Relaxed structures: MnPt3

In MnPt3, one Pt atom in 24 was replaced by Ni or Pd. All runs used one cell of 32 atoms, in which the atoms and the lattice relaxed.

MnPt3 (Pm-3m), spin-polarized, relaxed in HSE06:
{"group": "Pm-3m", "cell": {"a": 3.918}, "sites": [["Mn", "1a", 0, 0, 0], ["Pt", "3c", 0, 0.5, 0.5]]}

Ni substituting for Pt in MnPt3 (Pm-3m), 1 in 24, spin-polarized, relaxed in PBEsol:
{"group": "P4/mmm", "cell": {"a": 7.728, "c": 7.706}, "sites": [["Mn", "4j", 0.2477, 0.2477, 0], ["Mn", "4k", 0.2494, 0.2494, 0.5], ["Ni", "1a", 0, 0, 0], ["Pt", "1b", 0, 0, 0.5], ["Pt", "1c", 0.5, 0.5, 0], ["Pt", "1d", 0.5, 0.5, 0.5], ["Pt", "2e", 0, 0.5, 0.5], ["Pt", "2f", 0, 0.5, 0], ["Pt", "8s", 0, 0.2471, 0.2455], ["Pt", "8t", 0.2493, 0.5, 0.2499]]}

Ni substituting for Pt in MnPt3 (Pm-3m), 1 in 24, spin-polarized, relaxed in HSE06:
{"group": "P4/mmm", "cell": {"a": 7.827, "c": 7.809}, "sites": [["Mn", "4j", 0.2502, 0.2502, 0], ["Mn", "4k", 0.2487, 0.2487, 0.5], ["Ni", "1a", 0, 0, 0], ["Pt", "1b", 0, 0, 0.5], ["Pt", "1c", 0.5, 0.5, 0], ["Pt", "1d", 0.5, 0.5, 0.5], ["Pt", "2e", 0, 0.5, 0.5], ["Pt", "2f", 0, 0.5, 0], ["Pt", "8s", 0, 0.2466, 0.2451], ["Pt", "8t", 0.2487, 0.5, 0.2504]]}

Pd substituting for Pt in MnPt3 (Pm-3m), 1 in 24, spin-polarized, relaxed in PBEsol:
{"group": "P4/mmm", "cell": {"a": 7.744, "c": 7.739}, "sites": [["Mn", "4j", 0.2498, 0.2498, 0], ["Mn", "4k", 0.25, 0.25, 0.5], ["Pd", "1a", 0, 0, 0], ["Pt", "1b", 0, 0, 0.5], ["Pt", "1c", 0.5, 0.5, 0], ["Pt", "1d", 0.5, 0.5, 0.5], ["Pt", "2e", 0, 0.5, 0.5], ["Pt", "2f", 0, 0.5, 0], ["Pt", "8s", 0, 0.2497, 0.2501], ["Pt", "8t", 0.2499, 0.5, 0.2499]]}

Pd substituting for Pt in MnPt3 (Pm-3m), 1 in 24, spin-polarized, relaxed in HSE06:
{"group": "P4/mmm", "cell": {"a": 7.825, "c": 7.859}, "sites": [["Mn", "4j", 0.2495, 0.2495, 0], ["Mn", "4k", 0.2498, 0.2498, 0.5], ["Pd", "1a", 0, 0, 0], ["Pt", "1b", 0, 0, 0.5], ["Pt", "1c", 0.5, 0.5, 0], ["Pt", "1d", 0.5, 0.5, 0.5], ["Pt", "2e", 0, 0.5, 0.5], ["Pt", "2f", 0, 0.5, 0], ["Pt", "8s", 0, 0.2496, 0.2505], ["Pt", "8t", 0.2498, 0.5, 0.25]]}
